Relaxed structures: HfNi

In HfNi, every Ni atom was replaced by Al or Pt. Each began in the structure of HfNi, and the atoms and the lattice relaxed within its symmetry.

HfNi (Cmcm), relaxed in PBEsol (VASP):
{"group": "Cmcm", "cell": {"a": 3.2, "b": 9.722, "c": 4.018}, "sites": [["Hf", "4c", 0, 0.1396, 0.75], ["Ni", "4c", 0, 0.4162, 0.75]]}

HfAl (Cmcm), relaxed in PBEsol (VASP):
{"group": "Cmcm", "cell": {"a": 3.211, "b": 10.791, "c": 4.27}, "sites": [["Al", "4c", 0, 0.4298, 0.75], ["Hf", "4c", 0, 0.164, 0.75]]}

HfAl (Cmcm), held on the lattice of HfNi, relaxed in PBEsol (VASP):
{"group": "Cmcm", "cell": {"a": 3.2, "b": 9.721, "c": 4.018}, "sites": [["Al", "4c", 0, 0.4274, 0.75], ["Hf", "4c", 0, 0.1576, 0.75]]}
